Crystal record: Li2InBiCl6 (R-3)

Li2InBiCl6 was built from K2InBiCl6 (R3) by replacing K by Li.

How was it computed?
We optimised the atoms and lattice with plane-wave HSE06 in VASP, keeping the symmetry. For comparison we relaxed it with r2SCAN (VASP) and the machine-learned potential MACE-MPA-0.

Computing times, on virtual CPUs of a shared Intel Xeon server
Method | k-points | One run
HSE06 (VASP) | 3×3×3 | 8 min on 12 CPUs
r2SCAN (VASP) | 4×4×4 | 4.8 min on 2 CPUs
mBJ (VASP) | 4×4×4 | 10 min on 1 CPU
DD-r2SCANH (VASP) | 2×2×2 | 3.3 min on 4 CPUs
MACE-MPA-0 | n/a | under 1 s on 1 CPU
One run is the wall time to compute the 10-atom cell from scratch, at fixed geometry with those k-points, plus any analysis of its bands, orbitals and charges, which differs between methods. One run of DD-r2SCANH (VASP) leaves out the run for its permittivity. Semilocal runs correct the energies, forces and stresses of HSE06 (VASP) for a coarse k-mesh, and a single run's time leaves them out.

An atom moved by 2.6 Å as the cell relaxed, so its bonds may not be those that it was built with. The cell's proportions changed by 32% as it relaxed. Spin-orbit coupling is left out of the properties listed below, though the crystal holds Bi. The HSE06 k-mesh is coarse, which can put its gap about 0.05 eV off.

Where are the atoms?
data_Li2InBiCl6
_symmetry_space_group_name_H-M 'R-3'
_symmetry_Int_Tables_number 148
_cell_length_a 6.655
_cell_length_b 6.655
_cell_length_c 23.031
_cell_angle_alpha 90
_cell_angle_beta 90
_cell_angle_gamma 120
loop_
_atom_site_label
_atom_site_fract_x
_atom_site_fract_y
_atom_site_fract_z
Cl1 0.3355 0.013 0.2293
Li1 0 0 0.1724
In1 0 0 0
Bi1 0 0 0.5

What does the calculation predict?
Property | HSE06 | r2SCAN | MACE-MPA-0
Band gap (eV) | 3.80 | 3.22 | n/a
Formation energy (eV/atom) | −1.351 | −1.470 | −1.410
Volume per atom (Å³) | 29.44 | 28.74 | 29.91
Bulk modulus (GPa) | n/a | n/a | 15
Harmonic-mean electron mass (m_e) | n/a | 0.829 | n/a

In HSE06 the gap is direct; the valence edge is mainly Cl p and In s; the conduction edge is mainly Bi p and Cl p. mBJ in the program VASP disagrees on the harmonic-mean electron mass, giving 1.242 m_e. The hybrid DD-r2SCANH in the program VASP disagrees on the band gap, giving 4.89 eV.

What is known of its stability?
At 0 K, MACE-MPA-0 finds no imaginary vibration in a supercell of 80 atoms.